Relaxed structures: Ti3Ni4Ge2Si2

In Ti3Ni4Ge2Si2, a fraction x of the Si atoms was replaced by Sn. Every composition used one cell of 11 atoms with 2 of these sites, and the atoms and the lattice relaxed.

Ti3Ni4Ge2SnSi (Imm2), relaxed in PBEsol (VASP):
{"group": "Imm2", "cell": {"a": 3.789, "b": 6.51, "c": 12.511}, "sites": [["Ge", "4d", 0, 0.1988, 0.5002], ["Ni", "4d", 0, 0.2735, 0.3201], ["Ni", "4d", 0, 0.3128, 0.6748], ["Si", "2a", 0, 0, 0.2138], ["Sn", "2a", 0, 0, 0.7906], ["Ti", "2a", 0, 0, 0.013], ["Ti", "2b", 0, 0.5, 0.1189], ["Ti", "2b", 0, 0.5, 0.8734]]}

Ti3Ni4Ge2Sn2 (Immm), unstable to distortion according to a learned potential, relaxed in PBEsol (VASP):
{"group": "Immm", "cell": {"a": 3.906, "b": 6.467, "c": 13.076}, "sites": [["Ge", "4h", 0, 0.198, 0.5], ["Ni", "8l", 0, 0.3, 0.3362], ["Sn", "4i", 0, 0, 0.2185], ["Ti", "2a", 0, 0, 0], ["Ti", "4j", 0, 0.5, 0.1167]]}
